Magnetic moments of Mn5Sb3O14 (P31m)

The starting structure is that of Tl3V5O14 (P31m), with V replaced by Mn, and Tl replaced by Sb.

VASP relaxed the atoms and the lattice in PBE+U, with PBE PAW potentials (O, Mn_pv, Sb), a 520 eV cutoff, Gaussian smearing of 0.05 eV, U = 3.9 eV on Mn d and 3×3×5 k-points along the computed cell's own vectors. r2SCAN was run once at that geometry, with no U, from the same starting spins. The spins are collinear and spin–orbit coupling is left out, so no moment has an orbital part. An atom's moment is the part within a sphere round it, so the atoms' moments needn't add up to the cell's. In a test, such moments on V to Ni lay typically 0.2 to 0.4 μB from measured ordered moments. In a test, a search of spin orders like the one below ended with antiparallel spins for three in four known antiferromagnets, and with parallel ones for seven in eight ferromagnets.

Computing times, on virtual CPUs of a shared server
Method | k-points | Work | Runs | Total CPU time
PBE+U (VASP) | 3×3×5 | 1 cell of 22 atoms, relaxed | 4 | 77 min
r2SCAN (VASP) | 3×3×5 | 1 cell of 22 atoms, fixed geometry | 1 | 40 min
A total includes any relaxation, mostly from another method's geometry, and further runs for band edges, spin states, other properties or references, whose cells and meshes can differ.

A machine-learned potential finds that the relaxed structure, once disturbed, distorts and gains about 29 meV per atom or more. The atoms moved far, or the cell changed much in shape, as it relaxed. So its bonds may not be those of the starting structure. The PBE+U formation energy is against the pure elements, each relaxed by the same method but with no U on Mn. It includes the fitted corrections of Wang et al. (2021) that the Materials Project uses: −0.687 eV for each O and −1.668 eV for each Mn. In a test on known compounds, such values lay typically 0.05 eV per atom from measured enthalpies, and over 0.18 in one case of ten. It doesn't show whether the crystal is stable against other compounds.

The crystal is trigonal (P31m). Its 22-atom cell in POSCAR format:
Mn5Sb3O14
1.0
8.8737 0 0
-4.4368 7.6848 0
0 0 4.8719
O Mn Sb
14 5 3
Direct
0.3333 0.6667 0.9829
0.6667 0.3333 0.9829
0.8065 0.8065 0.867
0 0.1935 0.867
0.1935 0 0.867
0.1814 0.1814 0.3681
0 0.8186 0.3681
0.8186 0 0.3681
0.5348 0.7116 0.4461
0.1769 0.4652 0.4461
0.2884 0.8231 0.4461
0.8231 0.2884 0.4461
0.4652 0.1769 0.4461
0.7116 0.5348 0.4461
0.6667 0.3333 0.3165
0.3333 0.6667 0.3165
0.245 0 0.3077
0.755 0.755 0.3077
0 0.245 0.3077
0.2526 0.2526 0.7652
0 0.7474 0.7652
0.7474 0 0.7652

Spin moments in μB, in the same order of atoms:
PBE+U: −0.02 −0.02 0.04 0.04 0.04 −0.04 −0.04 −0.04 −0.07 −0.07 −0.07 −0.07 −0.07 −0.07 2.03 2.03 3.92 3.92 3.92 0.02 0.02 0.02
r2SCAN: 0.12 0.12 0.07 0.07 0.07 0.00 0.00 0.00 0.00 0.00 0.00 0.00 0.00 0.00 1.73 1.73 3.78 3.78 3.78 0.02 0.02 0.02

Net spin moment of the 22-atom cell: PBE+U gives 16.00 μB, r2SCAN gives 16.00 μB
Formation energy: PBE+U gives −1.593 eV/atom
Volume: PBE+U gives 15.10 Å³ per atom

In PBE+U the state given has parallel spins, and a gap at the computed k-points. Its spins started with sizes of 5 μB on Mn. The crystal was first relaxed from a start with parallel spins, and two other patterns of signs were then tried at that geometry. The first state is the one given. The nearest other had antiparallel spins that don't cancel, with a net moment of 8.00 μB for this cell, and lay 15 meV per atom of Mn above it. An order that wasn't tried may lie lower. The relaxation kept the symmetry of the atoms and their starting spins. Any distortions of under 0.02 Å were then averaged out.